Ba12Al2Zn (I4/m)

This crystal was built from Ba4Ga (I4/m) by replacing Ga by Al, then replacing 33.3% of the Al by Zn in an ordered pattern.

How was it computed?
The geometry is from r2SCAN (our DFT code, 500 eV cutoff) under symmetry constraints. Values from the hybrid HSE06 (our DFT code) and PBEsol (our DFT code) follow a separate relaxation.

Computing times, on virtual CPUs of a shared AMD EPYC server
Method | k-points | One run
r2SCAN (our DFT code) | 4×4×4 | 66 s on 2 CPUs
r2SCAN (GPAW) | 4×4×4 | not given
PBEsol (our DFT code) | 4×4×4 | 50 s on 1 CPU
r2SCAN+SOC (our DFT code) | 4×4×4 | 71 s on 4 CPUs
HSE06 (our DFT code) | 4×4×4 | 80 s on 8 CPUs
HSE12s (our DFT code) | 4×4×4 | 86 s on 8 CPUs
One run is the wall time to compute the 15-atom cell from scratch, at fixed geometry with those k-points, plus any analysis of its bands, orbitals and charges, which differs between methods.

HSE06 tends to make a metal's bands too wide and its moments too large, so a GGA is often nearer to measurement. The density of states is a broadened average over interpolated bands, and can be 20% or more from the value at the Fermi level itself.

Where are the atoms?
The crystal is tetragonal (I4/m). Its primitive cell in extended XYZ format, in Å:
15
Lattice="5.522 -5.522 6.414 5.522 5.522 6.414 -5.522 5.522 6.414" pbc="T T T"
Zn 0 0 0
Al 0 0 4.222
Al 0 0 8.606
Ba -0.677 8.32 10.705
Ba 4.845 2.798 8.537
Ba 4.887 2.804 12.828
Ba 0.677 2.724 10.705
Ba 6.199 -2.798 8.537
Ba 0.635 2.718 6.414
Ba 2.798 6.199 8.537
Ba 2.804 6.157 12.828
Ba 8.32 0.677 10.705
Ba 2.718 -0.635 6.414
Ba 2.724 -0.677 10.705
Ba -2.798 4.845 8.537

What does the calculation predict?
Formation energy (eV/atom): r2SCAN gives −0.084, HSE06 gives −0.074, PBEsol gives −0.069
Volume per atom (Å³): r2SCAN gives 52.16, HSE06 gives 52.92, PBEsol gives 47.09
Bulk modulus (GPa): PBEsol gives 12
Density of states within 0.4 eV of E_F (states/eV per atom): r2SCAN gives 1.03, HSE06 gives 0.90, PBEsol gives 1.13
Shear modulus (GPa): PBEsol gives 8
Debye temperature from elasticity (K): PBEsol gives 128

It has no band gap in r2SCAN. It has none in HSE06 or HSE12s either.

What is known of its stability?
At 0 K, PBEsol finds no imaginary vibration at the zone centre. Its r2SCAN energy of mixing from Ba4Al and Ba4Zn in the I4/m structure is −3 meV/atom.